Relaxed structures: TaNiSi

In TaNiSi, every Ta atom was replaced by Ti or V. Each began in the structure of TaNiSi, and the atoms and the lattice relaxed within its symmetry.

TaNiSi (F-43m), relaxed in LDA (GPAW):
{"group": "F-43m", "cell": {"a": 5.567}, "sites": [["Ni", "4a", 0, 0, 0], ["Si", "4d", 0.25, 0.25, 0.75], ["Ta", "4c", 0.25, 0.25, 0.25]]}

VNiSi (F-43m), spin-polarized, relaxed in r2SCAN (VASP):
{"group": "F-43m", "cell": {"a": 5.446}, "sites": [["Ni", "4a", 0, 0, 0], ["Si", "4d", 0.25, 0.25, 0.75], ["V", "4c", 0.25, 0.25, 0.25]]}

VNiSi (F-43m), held on the lattice of TaNiSi, spin-polarized, relaxed in PBEsol (VASP):
{"group": "F-43m", "cell": {"a": 5.611}, "sites": [["Ni", "4a", 0, 0, 0], ["Si", "4d", 0.25, 0.25, 0.75], ["V", "4c", 0.25, 0.25, 0.25]]}

VNiSi (F-43m), held on the lattice of TaNiSi, spin-polarized, relaxed in LDA (GPAW):
{"group": "F-43m", "cell": {"a": 5.567}, "sites": [["Ni", "4a", 0, 0, 0], ["Si", "4d", 0.25, 0.25, 0.75], ["V", "4c", 0.25, 0.25, 0.25]]}

VNiSi (F-43m), held on the lattice of TaNiSi, spin-polarized, relaxed in r2SCAN (VASP):
{"group": "F-43m", "cell": {"a": 5.631}, "sites": [["Ni", "4a", 0, 0, 0], ["Si", "4d", 0.25, 0.25, 0.75], ["V", "4c", 0.25, 0.25, 0.25]]}
